Relaxed structures: TaWGe

Films of TaWGe with (10-10) faces were cut to different thicknesses. Each has the bulk's composition, and bare surfaces. Indices refer to the conventional cell of the ordered crystal (P-62m). The in-plane lattice was held at the bulk's, and all atoms relaxed.

The (10-10) surface of TaWGe (P-62m), 6.1 Å film, relaxed in r2SCAN:
9
Lattice="7.052 0 0 0 3.3277 0 0 0 17.8413" pbc="T T F"
Ta 2.165 0 6.741
Ge 6.989 1.664 6.735
W 4.39 1.664 7.274
Ge 3.647 0 8.921
Ta 6.388 0 8.921
W 1.662 1.664 8.921
W 4.39 1.664 10.567
Ta 2.165 0 11.1
Ge 6.989 1.664 11.107

The (10-10) surface of TaWGe (P-62m), 6.1 Å film, relaxed in PBEsol:
9
Lattice="7.0381 0 0 0 3.2995 0 0 0 17.8413" pbc="T T F"
Ta 2.169 0 6.747
Ge 6.976 1.65 6.731
W 4.394 1.65 7.283
Ge 3.626 0 8.921
Ta 6.358 0 8.921
W 1.647 1.65 8.921
W 4.394 1.65 10.558
Ta 2.169 0 11.094
Ge 6.976 1.65 11.11

The (10-10) surface of TaWGe (P-62m), 12.2 Å film, relaxed in r2SCAN:
18
Lattice="7.052 0 0 0 3.3277 0 0 0 23.9363" pbc="T T F"
Ta 2.126 0 6.74
Ge 6.972 1.664 6.725
W 4.35 1.664 7.264
Ge 3.593 0 8.938
Ta 6.381 0 8.923
W 1.667 1.664 8.894
W 4.475 1.664 10.531
Ge 0.017 1.664 10.949
Ta 2.153 0 11.343
Ta 5.679 0 12.593
Ge 3.543 1.664 12.988
W 0.949 1.664 13.406
Ge 0.067 0 14.998
Ta 2.855 0 15.013
W 5.193 1.664 15.043
W 0.824 1.664 16.672
Ta 5.652 0 17.196
Ge 3.446 1.664 17.211

The (10-10) surface of TaWGe (P-62m), 12.2 Å film, relaxed in PBEsol:
18
Lattice="7.0381 0 0 0 3.2995 0 0 0 23.9363" pbc="T T F"
Ge 6.96 1.65 6.721
Ta 2.131 0 6.753
W 4.36 1.65 7.282
Ge 3.578 0 8.949
Ta 6.357 0 8.922
W 1.657 1.65 8.895
W 4.465 1.65 10.537
Ge 0.014 1.65 10.951
Ta 2.148 0 11.335
Ta 5.667 0 12.601
Ge 3.533 1.65 12.986
W 0.946 1.65 13.399
Ge 0.059 0 14.987
Ta 2.838 0 15.014
W 5.176 1.65 15.042
W 0.841 1.65 16.655
Ta 5.65 0 17.184
Ge 3.441 1.65 17.215

The (10-10) surface of TaWGe (P-62m), 18.3 Å film, relaxed in r2SCAN:
27
Lattice="7.052 0 0 0 3.3277 0 0 0 30.0313" pbc="T T F"
Ta 2.121 0 6.734
Ge 6.965 1.664 6.717
W 4.349 1.664 7.256
Ge 3.586 0 8.932
Ta 6.375 0 8.921
W 1.662 1.664 8.887
W 4.468 1.664 10.522
Ge 0.011 1.664 10.951
Ta 2.148 0 11.343
Ta 5.655 0 12.587
Ge 3.54 1.664 12.987
W 0.941 1.664 13.409
Ge 0.011 0 15.016
Ta 2.811 0 15.016
W 5.21 1.664 15.016
W 0.941 1.664 16.622
Ge 3.54 1.664 17.044
Ta 5.655 0 17.445
Ta 2.148 0 18.688
Ge 0.011 1.664 19.081
W 4.468 1.664 19.509
Ge 3.586 0 21.099
Ta 6.375 0 21.111
W 1.662 1.664 21.144
W 4.349 1.664 22.775
Ta 2.121 0 23.297
Ge 6.965 1.664 23.314

The (10-10) surface of TaWGe (P-62m), 18.3 Å film, relaxed in PBEsol:
27
Lattice="7.0381 0 0 0 3.2995 0 0 0 30.0313" pbc="T T F"
Ge 6.954 1.65 6.72
Ta 2.129 0 6.753
W 4.36 1.65 7.28
Ge 3.575 0 8.948
Ta 6.355 0 8.926
W 1.653 1.65 8.894
W 4.459 1.65 10.535
Ge 0.009 1.65 10.957
Ta 2.143 0 11.34
Ta 5.647 0 12.599
Ge 3.529 1.65 12.99
W 0.936 1.65 13.409
Ge 0.01 0 15.016
Ta 2.796 0 15.016
W 5.194 1.65 15.016
W 0.936 1.65 16.622
Ge 3.529 1.65 17.041
Ta 5.647 0 17.432
Ta 2.143 0 18.692
Ge 0.009 1.65 19.074
W 4.459 1.65 19.497
Ge 3.575 0 21.083
Ta 6.355 0 21.105
W 1.653 1.65 21.137
W 4.36 1.65 22.752
Ta 2.129 0 23.278
Ge 6.954 1.65 23.311
